Relaxed structures: WAl5

The amount of La in WAl5 was varied, by putting it in place of one W atom in cells of 48 and 24 atoms. In each cell the atoms and the lattice relaxed.

WAl5 (P6322), relaxed in HISS+SOC:
{"group": "P6_322", "cell": {"a": 4.859, "c": 8.808}, "sites": [["Al", "2b", 0, 0, 0.25], ["Al", "2d", "1/3", "2/3", 0.75], ["Al", "6g", 0, 0.3384, 0.5], ["W", "2c", "1/3", "2/3", 0.25]]}

La substituting for W in WAl5 (P6322), 12.5% La, relaxed in r2SCAN:
{"group": "P312", "cell": {"a": 9.844, "c": 8.973}, "sites": [["Al", "1a", 0, 0, 0], ["Al", "1d", "1/3", "2/3", 0.5], ["Al", "1e", "2/3", "1/3", 0], ["Al", "1f", "2/3", "1/3", 0.5], ["Al", "3j", 0.1574, 0.3148, 0], ["Al", "3j", 0.5087, 0.0174, 0], ["Al", "3k", 0.1643, 0.3286, 0.5], ["Al", "3k", 0.3332, 0.1666, 0.5], ["Al", "6l", 0.0117, 0.3465, 0.7547], ["Al", "6l", 0.1559, 0.4931, 0.2617], ["Al", "6l", 0.1684, 0.0104, 0.2529], ["Al", "6l", 0.4967, 0.1721, 0.253], ["La", "1c", "1/3", "2/3", 0], ["W", "1b", 0, 0, 0.5], ["W", "3j", 0.3323, 0.1662, 0], ["W", "3k", 0.5036, 0.0072, 0.5]]}

La substituting for W in WAl5 (P6322), 12.5% La, relaxed in PBEsol:
{"group": "P312", "cell": {"a": 9.853, "c": 8.971}, "sites": [["Al", "1b", 0, 0, 0.5], ["Al", "1c", "1/3", "2/3", 0], ["Al", "1e", "2/3", "1/3", 0], ["Al", "1f", "2/3", "1/3", 0.5], ["Al", "3j", 0.1643, 0.3285, 0], ["Al", "3j", 0.3335, 0.1668, 0], ["Al", "3k", 0.1576, 0.3153, 0.5], ["Al", "3k", 0.5085, 0.017, 0.5], ["Al", "6l", 0.0109, 0.3462, 0.2544], ["Al", "6l", 0.1565, 0.4939, 0.7617], ["Al", "6l", 0.1686, 0.0112, 0.753], ["Al", "6l", 0.4964, 0.1714, 0.7529], ["La", "1d", "1/3", "2/3", 0.5], ["W", "1a", 0, 0, 0], ["W", "3j", 0.5036, 0.0072, 0], ["W", "3k", 0.3324, 0.1662, 0.5]]}

La substituting for W in WAl5 (P6322), 12.5% La, relaxed in r2SCAN+SOC:
{"group": "P312", "cell": {"a": 9.843, "c": 8.974}, "sites": [["Al", "1a", 0, 0, 0], ["Al", "1b", 0, 0, 0.5], ["Al", "1d", "1/3", "2/3", 0.5], ["Al", "1e", "2/3", "1/3", 0], ["Al", "3j", 0.0047, 0.5023, 0], ["Al", "3j", 0.1667, 0.3334, 0], ["Al", "3k", 0.0184, 0.5092, 0.5], ["Al", "3k", 0.316, 0.158, 0.5], ["Al", "6l", 0.0087, 0.17, 0.753], ["Al", "6l", 0.1754, 0.4983, 0.7529], ["Al", "6l", 0.3448, 0.0131, 0.2547], ["Al", "6l", 0.4893, 0.1598, 0.7616], ["La", "1f", "2/3", "1/3", 0.5], ["W", "1c", "1/3", "2/3", 0], ["W", "3j", 0.3262, 0.1631, 0], ["W", "3k", 0.1671, 0.3343, 0.5]]}

La substituting for W in WAl5 (P6322), 12.5% La, relaxed in HSE06:
{"group": "P312", "cell": {"a": 9.873, "c": 8.972}, "sites": [["Al", "1b", 0, 0, 0.5], ["Al", "1c", "1/3", "2/3", 0], ["Al", "1d", "1/3", "2/3", 0.5], ["Al", "1e", "2/3", "1/3", 0], ["Al", "3j", 0.1751, 0.3503, 0], ["Al", "3j", 0.3518, 0.1759, 0], ["Al", "3k", 0.0005, 0.5003, 0.5], ["Al", "3k", 0.3381, 0.169, 0.5], ["Al", "6l", 0.0017, 0.3208, 0.7554], ["Al", "6l", 0.0046, 0.1778, 0.2616], ["Al", "6l", 0.163, 0.5052, 0.2528], ["Al", "6l", 0.509, 0.1645, 0.2531], ["La", "1a", 0, 0, 0], ["W", "1f", "2/3", "1/3", 0.5], ["W", "3j", 0.5007, 0.0014, 0], ["W", "3k", 0.1706, 0.3411, 0.5]]}

La substituting for W in WAl5 (P6322), 25% La, relaxed in r2SCAN:
24
Lattice="4.9038 0 0 -2.4519 4.2469 0 0 0 19.3609" pbc="T T T"
Al 4.89 0.005 1.363
La -0.014 2.836 2.422
Al 2.438 1.42 3.362
Al 1.617 0.05 5.491
Al 4.035 1.394 5.491
Al 1.662 2.817 5.491
Al 4.89 0.005 7.726
Al -0.014 2.836 7.676
W 2.438 1.42 7.781
Al 0.799 1.441 9.926
Al -1.628 2.83 9.926
Al 0.788 4.237 9.926
Al 4.89 0.005 12.121
Al 2.438 1.42 12.127
W -0.014 2.836 12.146
Al 1.64 0.004 14.332
Al 4.064 1.438 14.332
Al 1.61 2.82 14.332
Al 4.89 0.005 16.513
W 2.438 1.42 16.513
Al -0.014 2.836 16.556
Al 3.185 0.03 18.732
Al 0.86 1.469 18.732
Al 3.269 2.763 18.732

La substituting for W in WAl5 (P6322), 25% La, relaxed in PBEsol:
24
Lattice="4.9164 0 0 -2.4582 4.2578 0 0 0 19.0227" pbc="T T T"
Al 4.902 0.005 1.513
La -0.014 2.843 2.387
Al 2.444 1.424 3.103
Al 1.614 0.059 5.286
Al 4.042 1.388 5.286
Al 1.677 2.825 5.286
Al 4.902 0.005 7.524
Al -0.014 2.843 7.474
W 2.444 1.424 7.57
Al 0.807 1.452 9.718
Al -1.629 2.828 9.718
Al 0.78 4.25 9.718
Al 4.902 0.005 11.911
Al 2.444 1.424 11.916
W -0.014 2.843 11.935
Al 1.652 0.003 14.12
Al 4.071 1.448 14.12
Al 1.609 2.821 14.12
Al 4.902 0.005 16.3
W 2.444 1.424 16.298
Al -0.014 2.843 16.334
Al 3.198 0.034 18.513
Al 0.863 1.467 18.513
Al 3.271 2.772 18.513

La substituting for W in WAl5 (P6322), 25% La, relaxed in r2SCAN+SOC:
24
Lattice="4.9034 0 0 -2.4517 4.2464 0 0 0 19.3634" pbc="T T T"
Al 4.889 0.005 1.365
La -0.014 2.836 2.421
Al 2.438 1.42 3.362
Al 1.617 0.05 5.491
Al 4.035 1.394 5.491
Al 1.661 2.817 5.491
Al 4.889 0.005 7.726
Al -0.014 2.836 7.677
W 2.438 1.42 7.783
Al 0.798 1.441 9.927
Al -1.628 2.83 9.927
Al 0.788 4.237 9.927
Al 4.889 0.005 12.122
Al 2.438 1.42 12.128
W -0.014 2.836 12.148
Al 1.64 0.004 14.334
Al 4.063 1.438 14.334
Al 1.61 2.82 14.334
Al 4.889 0.005 16.516
W 2.438 1.42 16.514
Al -0.014 2.836 16.559
Al 3.186 0.03 18.735
Al 0.86 1.467 18.735
Al 3.267 2.763 18.735

La substituting for W in WAl5 (P6322), 25% La, relaxed in HSE06:
24
Lattice="4.9212 0 0 -2.4606 4.2619 0 0 0 19.2273" pbc="T T T"
Al 4.907 0.005 1.398
La -0.014 2.846 2.411
Al 2.447 1.425 3.259
Al 1.619 0.064 5.412
Al 4.04 1.39 5.412
Al 1.681 2.823 5.412
Al -0.014 2.846 7.593
Al 4.907 0.005 7.65
W 2.447 1.425 7.711
Al 0.804 1.451 9.847
Al -1.631 2.836 9.847
Al 0.786 4.252 9.847
Al 4.907 0.005 12.038
Al 2.447 1.425 12.047
W -0.014 2.846 12.067
Al 1.651 0.003 14.25
Al 4.076 1.448 14.25
Al 1.612 2.825 14.25
Al 4.907 0.005 16.42
W 2.447 1.425 16.425
Al -0.014 2.846 16.475
Al 3.186 0.032 18.64
Al 0.871 1.482 18.64
Al 3.283 2.762 18.64

La substituting for W in WAl5 (P6322), 25% La, relaxed in HISS+SOC:
24
Lattice="4.903 0 0 -2.4515 4.2461 0 0 0 19.2238" pbc="T T T"
Al 4.889 0.005 1.367
La -0.014 2.836 2.408
Al 2.437 1.42 3.291
Al 1.614 0.063 5.429
Al 4.025 1.385 5.429
Al 1.674 2.812 5.429
Al -0.014 2.836 7.602
Al 4.889 0.005 7.659
W 2.437 1.42 7.724
Al 0.799 1.444 9.851
Al -1.626 2.828 9.851
Al 0.785 4.235 9.851
Al 4.889 0.005 12.035
Al 2.437 1.42 12.045
W -0.014 2.836 12.066
Al 1.644 0.003 14.242
Al 4.061 1.441 14.242
Al 1.608 2.816 14.242
Al 4.889 0.005 16.405
W 2.437 1.42 16.409
Al -0.014 2.836 16.462
Al 3.173 0.032 18.618
Al 0.868 1.477 18.618
Al 3.272 2.751 18.618
